Relaxed structures: Eu2STe

A uniaxial stress strained Eu2STe along [001]. Positive strain is tensile. The atoms and the rest of the lattice relaxed, so that the only stress is the imposed one.

Eu2STe (P4/mmm), -2% uniaxial strain along [001], spin-polarized, relaxed in PBE (VASP):
{"group": "P4/mmm", "cell": {"a": 4.403, "c": 6.107}, "sites": [["Eu", "1b", 0, 0, 0.5], ["Eu", "1c", 0.5, 0.5, 0], ["S", "1a", 0, 0, 0], ["Te", "1d", 0.5, 0.5, 0.5]]}

Eu2STe (P4/mmm), -1% uniaxial strain along [001], spin-polarized, relaxed in PBE (VASP):
{"group": "P4/mmm", "cell": {"a": 4.4, "c": 6.169}, "sites": [["Eu", "1b", 0, 0, 0.5], ["Eu", "1c", 0.5, 0.5, 0], ["S", "1a", 0, 0, 0], ["Te", "1d", 0.5, 0.5, 0.5]]}

Eu2STe (P4/mmm), +1% uniaxial strain along [001], spin-polarized, relaxed in PBE (VASP):
{"group": "P4/mmm", "cell": {"a": 4.393, "c": 6.294}, "sites": [["Eu", "1b", 0, 0, 0.5], ["Eu", "1c", 0.5, 0.5, 0], ["S", "1a", 0, 0, 0], ["Te", "1d", 0.5, 0.5, 0.5]]}

Eu2STe (P4/mmm), +2% uniaxial strain along [001], spin-polarized, relaxed in PBE (VASP):
{"group": "P4/mmm", "cell": {"a": 4.392, "c": 6.356}, "sites": [["Eu", "1b", 0, 0, 0.5], ["Eu", "1c", 0.5, 0.5, 0], ["S", "1a", 0, 0, 0], ["Te", "1d", 0.5, 0.5, 0.5]]}

Eu2STe (P4/mmm), +2% uniaxial strain along [001], other dimensions held, spin-polarized, relaxed in PBE (VASP):
{"group": "P4/mmm", "cell": {"a": 4.397, "c": 6.356}, "sites": [["Eu", "1b", 0, 0, 0.5], ["Eu", "1c", 0.5, 0.5, 0], ["S", "1a", 0, 0, 0], ["Te", "1d", 0.5, 0.5, 0.5]]}
